Magnetic moments of Gd3Ir4Cd8 (Fm-3m)

The starting structure is that of Ca3Pt4Cd8 (Fm-3m), with Ca replaced by Gd, and Pt replaced by Ir.

VASP relaxed the atoms and the lattice in PBE+U, with PBE PAW potentials (Cd, Gd, Ir), a 520 eV cutoff, Gaussian smearing of 0.1 eV, U = 6 eV on Gd f and 4×4×4 k-points along the computed cell's own vectors. The spins are collinear and spin–orbit coupling is left out, so no moment has an orbital part. An atom's moment is the part within a sphere round it, so the atoms' moments needn't add up to the cell's. In a test, a search of spin orders like the one below ended with antiparallel spins for three in four known antiferromagnets, and with parallel ones for seven in eight ferromagnets.

Computing times, on virtual CPUs of a shared Intel Xeon server
Method | k-points | Work | Runs | Total CPU time
PBE+U (VASP) | 4×4×4 | 1 cell of 30 atoms, relaxed | 4 | 24 h
A total includes any relaxation, mostly from another method's geometry, and further runs for band edges, spin states, other properties or references, whose cells and meshes can differ.

A machine-learned potential finds that the relaxed structure, once disturbed, distorts and gains about 16 meV per atom or more. The PBE+U formation energy is against the pure elements, each relaxed by the same method, and has no fitted corrections. In a test on known compounds, such values lay typically 0.05 eV per atom from measured enthalpies, and over 0.18 in one case of ten. It doesn't show whether the crystal is stable against other compounds.

Net spin moment of the 30-atom cell: PBE+U gives 44.35 μB
Formation energy: PBE+U gives −0.244 eV/atom
Volume: PBE+U gives 20.87 Å³ per atom

In PBE+U the state given has parallel spins, and no gap or one of under 0.1 eV. Its spins started with sizes of 7 μB on Gd. The crystal was first relaxed from a start with parallel spins, and two other patterns of signs were then tried at that geometry. The first state is the one given. The nearest other had antiparallel spins that don't cancel, with a net moment of 29.61 μB for this cell, and lay 6 meV per atom of Gd above it. So small a difference leaves the true order open. The relaxation kept the symmetry of the atoms and their starting spins. Any distortions of under 0.02 Å were then averaged out.

The crystal is cubic, Fm-3m (No. 225), with a = 13.580 Å. These and the sites are of the conventional cell, and the computed one has 30 atoms.

Element | Site | Position | Spin moment in PBE+U (μB)
Cd | 32f | 0.1194, 0.1194, 0.3806 | 0.00
Cd | 32f | 0.1658, 0.1658, 0.1658 | 0.01
Gd | 24e | 0, 0, 0.2094 | 6.95
Ir | 24d | 0, 1/4, 1/4 | 0.00
Ir | 4b | 0, 0, 1/2 | 0.06
Ir | 4a | 0, 0, 0 | −0.12